Relaxed structures: Pt3S3Te2Se

Biaxial strain was applied to a sheet of Pt3S3Te2Se in its plane. Positive strain is tensile. Only the atoms relaxed in the strained cells.

A sheet of Pt3S3Te2Se, relaxed in PBE (GPAW):
9
Lattice="0 6.4987 0 -5.628 -3.2493 0 0 0 15.6602" pbc="T T F"
S -3.752 0.038 6.54
S -0.033 -0.019 6.54
S -1.843 3.23 6.54
Pt -5.604 -1.097 7.737
Pt -1.9 -1.097 7.737
Pt -3.752 2.194 7.737
Se -3.752 -2.166 9.023
Te -1.876 1.083 9.202
Te 0 4.332 9.202

A sheet of Pt3S3Te2Se, -1% biaxial strain in its plane, relaxed in PBE (GPAW):
9
Lattice="0 6.4338 0 -5.5718 -3.2169 0 0 0 15.6602" pbc="T T F"
S -3.715 0.037 6.52
S -0.032 -0.018 6.52
S -1.825 3.199 6.52
Pt -5.548 -1.086 7.734
Pt -1.881 -1.086 7.734
Pt -3.715 2.172 7.734
Se -3.715 -2.145 9.043
Te -1.857 1.072 9.227
Te 0 4.289 9.227

A sheet of Pt3S3Te2Se, +1% biaxial strain in its plane, relaxed in PBE (GPAW):
9
Lattice="0 6.5638 0 -5.6844 -3.2819 0 0 0 15.6602" pbc="T T F"
S -3.79 0.039 6.56
S -0.034 -0.02 6.56
S -1.861 3.262 6.56
Pt -5.66 -1.108 7.74
Pt -1.919 -1.108 7.74
Pt -3.79 2.216 7.74
Se -3.79 -2.188 9.004
Te -1.895 1.094 9.178
Te 0 4.376 9.178

A sheet of Pt3S3Te2Se, +2% biaxial strain in its plane, relaxed in PBE (GPAW):
9
Lattice="0 6.6288 0 -5.7407 -3.3144 0 0 0 15.6602" pbc="T T F"
S -3.827 0.04 6.58
S -0.035 -0.02 6.58
S -1.879 3.294 6.58
Pt -5.716 -1.119 7.743
Pt -1.938 -1.119 7.743
Pt -3.827 2.238 7.743
Se -3.827 -2.21 8.984
Te -1.914 1.105 9.155
Te 0 4.419 9.155
